Relaxed structures: AlAsO4

In AlAsO4, every Al atom was replaced by Ga or In. Each began in the structure of AlAsO4, and the atoms and the lattice relaxed within its symmetry.

AlAsO4 (Cmmm), relaxed in LDA (ABINIT):
{"group": "Cmmm", "cell": {"a": 5.947, "b": 6.257, "c": 2.817}, "sites": [["Al", "2a", 0, 0, 0], ["As", "2c", 0, 0.5, 0.5], ["O", "4h", 0.1994, 0, 0.5], ["O", "4i", 0, 0.3084, 0]]}

GaAsO4 (Cmmm), relaxed in PBEsol (VASP):
{"group": "Cmmm", "cell": {"a": 6.135, "b": 6.54, "c": 2.898}, "sites": [["As", "2c", 0, 0.5, 0.5], ["Ga", "2a", 0, 0, 0], ["O", "4h", 0.2041, 0, 0.5], ["O", "4i", 0, 0.3154, 0]]}

GaAsO4 (Cmmm), relaxed in LDA (ABINIT):
{"group": "Cmmm", "cell": {"a": 6.058, "b": 6.428, "c": 2.869}, "sites": [["As", "2c", 0, 0.5, 0.5], ["Ga", "2a", 0, 0, 0], ["O", "4h", 0.2047, 0, 0.5], ["O", "4i", 0, 0.3146, 0]]}

InAsO4 (Cmmm), relaxed in PBEsol (VASP):
{"group": "Cmmm", "cell": {"a": 6.451, "b": 6.832, "c": 3.035}, "sites": [["As", "2c", 0, 0.5, 0.5], ["In", "2a", 0, 0, 0], ["O", "4h", 0.2222, 0, 0.5], ["O", "4i", 0, 0.324, 0]]}

InAsO4 (Cmmm), relaxed in LDA (ABINIT):
{"group": "Cmmm", "cell": {"a": 6.372, "b": 6.731, "c": 3.002}, "sites": [["As", "2c", 0, 0.5, 0.5], ["In", "2a", 0, 0, 0], ["O", "4h", 0.2228, 0, 0.5], ["O", "4i", 0, 0.3236, 0]]}

GaAsO4 (Cmmm), held on the lattice of AlAsO4, relaxed in r2SCAN (VASP):
{"group": "Cmmm", "cell": {"a": 5.995, "b": 6.328, "c": 2.829}, "sites": [["As", "2c", 0, 0.5, 0.5], ["Ga", "2a", 0, 0, 0], ["O", "4h", 0.2069, 0, 0.5], ["O", "4i", 0, 0.3128, 0]]}

GaAsO4 (Cmmm), held on the lattice of AlAsO4, relaxed in PBEsol (VASP):
{"group": "Cmmm", "cell": {"a": 6.019, "b": 6.354, "c": 2.848}, "sites": [["As", "2c", 0, 0.5, 0.5], ["Ga", "2a", 0, 0, 0], ["O", "4h", 0.2051, 0, 0.5], ["O", "4i", 0, 0.3123, 0]]}

GaAsO4 (Cmmm), held on the lattice of AlAsO4, relaxed in LDA (ABINIT):
{"group": "Cmmm", "cell": {"a": 5.947, "b": 6.257, "c": 2.817}, "sites": [["As", "2c", 0, 0.5, 0.5], ["Ga", "2a", 0, 0, 0], ["O", "4h", 0.2057, 0, 0.5], ["O", "4i", 0, 0.3119, 0]]}
